Orthorhombic Ti3Hf2Nb3Si8 from first principles

The starting structure is that of TiSi (Pmm2), with 3/8 of the Ti replaced by Nb and 1/4 of the Ti replaced by Hf in one ordered arrangement.

Structure relaxed by PBE in the program VASP. Also run on that structure: r2SCAN (VASP). Relaxed separately: the machine-learned potential PET-OMat-S.

Computing times, on virtual CPUs of a shared server
Method | k-points | One run
PBE (VASP) | 9×5×4 | 4.5 min on 4 CPUs
r2SCAN (VASP) | 9×5×4 | 5.5 min on 6 CPUs
PET-OMat-S | n/a | under 1 s on 1 CPU
One run is the wall time to compute the 16-atom cell from scratch, at fixed geometry with those k-points, plus any analysis of its bands, orbitals and charges, which differs between methods.

A machine-learned potential finds that this structure, once disturbed, distorts and gains at least 70 meV per atom. The density of states is a broadened average over interpolated bands, and can be 20% or more from the value at the Fermi level itself.

The crystal is orthorhombic, Pmm2 (No. 25), with a = 3.640 Å, b = 7.595 Å, c = 9.212 Å. Its sites are Si 2g (0, 0.244, 0.282), 2h (1/2, 0.255, 0.032), 2g (0, 0.244, 0.770), 2h (1/2, 0.238, 0.525); Ti 1c (1/2, 0, 0.278), 1c (1/2, 0, 0.768), 1a (0, 0, 0.523); Nb 1b (0, 1/2, 0.023), 1d (1/2, 1/2, 0.272), 1d (1/2, 1/2, 0.778); Hf 1a (0, 0, 0.022), 1b (0, 1/2, 0.525).

Property | Method and value
Formation energy (eV/atom) | PBE gives −0.428, PET-OMat-S gives −0.429
Volume per atom (Å³) | PBE gives 15.92, PET-OMat-S gives 16.15
Density of states within 0.4 eV of E_F (states/eV per atom) | PBE gives 0.57, r2SCAN gives 0.50

It has no band gap in PBE, and the states at the Fermi level are mainly Ti d and Nb d.

At 0 K, PET-OMat-S finds it unstable, with imaginary vibration at the zone centre (down to 84i cm⁻¹).